Trigonal V2CN from first principles

V2CN was derived from Ti2CN (P3m1; itself made from TiN by substitution) by replacing Ti by V.

The DFT code relaxed the cell in r2SCAN, with the DFT code's soft PAW datasets, plane waves to 500 eV, Gaussian smearing of 0.1 eV. A copy was also relaxed with the hybrid HSE06 and PBEsol.

Computing times, on virtual CPUs of a shared Intel Xeon server
Method | k-points | One run
r2SCAN | 12×12×2 | 65 s on 1 CPU
PBEsol | 12×12×2 | 48 s on 1 CPU
r2SCAN+SOC | 12×12×2 | 3 min on 1 CPU
HSE06 | 11×11×2 | 73 s on 4 CPUs
PBEsol+DMFT (w2dynamics) | 14×14×2 | not given
One run is the wall time to compute the 12-atom cell from scratch, at fixed geometry with those k-points, plus any analysis of its bands, orbitals and charges, which differs between methods. DMFT's k-points and times are for primitive cells, which can have fewer atoms, and one run covers its bands and all the iterations of its loop.

The formation energy's elemental references include diamond-cubic C. HSE06 tends to make a metal's bands too wide and its moments too large, so a GGA is often nearer to measurement. The density of states is a broadened average over interpolated bands, and can be 20% or more from the value at the Fermi level itself.

Formation energy (eV/atom): r2SCAN gives −0.875, HSE06 gives −0.792, PBEsol gives −0.854
Volume per atom (Å³): r2SCAN gives 8.77, HSE06 gives 8.57, PBEsol gives 8.60
Bulk modulus (GPa): PBEsol gives 332
Density of states within 0.4 eV of E_F (states/eV per atom): r2SCAN gives 0.67, HSE06 gives 0.43, PBEsol gives 0.67
Shear modulus (GPa): PBEsol gives 194
Debye temperature from elasticity (K): PBEsol gives 906

It has no band gap in r2SCAN, and the states at the Fermi level are mainly V d. It has none in HSE06 either. The machine-learned potential PET-MAD-S 1.6 disagrees on the shear modulus, giving 141 GPa. Dynamical mean-field theory (PBEsol+DMFT in w2dynamics; U = 5.8 eV and J = 0.64 eV on V d; a static U of 6 eV on N p) describes the paramagnet at 600 K. Such results depend on U and J, and some true Mott insulators stay metals. The paramagnet is a Fermi liquid. It has a mass enhancement of 1.4 and no large unscreened d moment.

A sample of this composition has been made, with a cell that fits Fm-3m (Roldán et al., 2014).

At 0 K, PBEsol finds an imaginary vibration in a supercell of 600 atoms, which may only come from too few k-points.

The crystal is trigonal (P3m1). Its primitive cell in extended XYZ format, in Å:
12
Lattice="2.9118 0 0 -1.4559 2.5217 0 0 0 14.331" pbc="T T T"
C 1.456 0.841 1.178
C 0 0 3.586
C 1.456 0.841 8.367
N 0 1.681 5.977
N 0 0 10.766
N 0 1.681 13.118
V 0 0 14.329
V 0 1.681 2.405
V 1.456 0.841 4.735
V 0 0 7.227
V 0 1.681 9.496
V 1.456 0.841 11.968